Relaxed structures: TiAlO3

In TiAlO3, every Ti atom was replaced by Mn or Ru. Each began in the structure of TiAlO3, and the atoms and the lattice relaxed within its symmetry.

TiAlO3 (R-3), spin-polarized, relaxed in PBEsol (GPAW):
{"group": "R-3", "cell": {"a": 4.901, "c": 13.778}, "sites": [["Al", "6c", 0, 0, 0.1518], ["O", "18f", 0.0156, 0.7007, 0.7547], ["Ti", "6c", 0, 0, 0.3509]]}

MnAlO3 (R-3), spin-polarized, not the ground state, unstable to distortion according to a learned potential, relaxed in PBEsol (GPAW):
{"group": "R-3", "cell": {"a": 4.93, "c": 13.416}, "sites": [["Al", "6c", 0, 0, 0.1505], ["Mn", "6c", 0, 0, 0.3537], ["O", "18f", 0.0112, 0.31, 0.754]]}
